Co2Pt2VGe (P-6m2)

Co2Pt2VGe was derived from Co2Ni2SiGe (P-6m2; itself made from Co2Ge by substitution) by replacing Ni by Pt, then replacing Si by V.

PBEsol: plane-wave DFT (VASP), gave the structure
MACE-MPA-0: machine-learned potential, relaxed for itself

Computing times, on virtual CPUs of a shared Intel Xeon (Granite Rapids) server
Method | k-points | One run
PBEsol (VASP) | 10×10×7 | 4.7 min on 2 CPUs
MACE-MPA-0 | n/a | under 1 s on 1 CPU
One run is the wall time to compute the 6-atom cell from scratch, at fixed geometry with those k-points, plus any analysis of its bands, orbitals and charges, which differs between methods.

A machine-learned potential finds that this structure, once disturbed, distorts and gains at least 103 meV per atom. The spins were started parallel, and another order may lie lower.

Property | Method and value
Formation energy (eV/atom) | MACE-MPA-0 gives −0.164
Volume per atom (Å³) | MACE-MPA-0 gives 13.81

At 0 K, MACE-MPA-0 finds it unstable against strain.

data_Co2Pt2VGe
_symmetry_space_group_name_H-M 'P-6m2'
_symmetry_Int_Tables_number 187
_cell_length_a 4.205
_cell_length_b 4.205
_cell_length_c 5.233
_cell_angle_alpha 90
_cell_angle_beta 90
_cell_angle_gamma 120
loop_
_atom_site_label
_atom_site_fract_x
_atom_site_fract_y
_atom_site_fract_z
V1 0 0 0
Co1 0.6667 0.3333 0.231
Pt1 0.3333 0.6667 0
Pt2 0 0 0.5
Ge1 0.3333 0.6667 0.5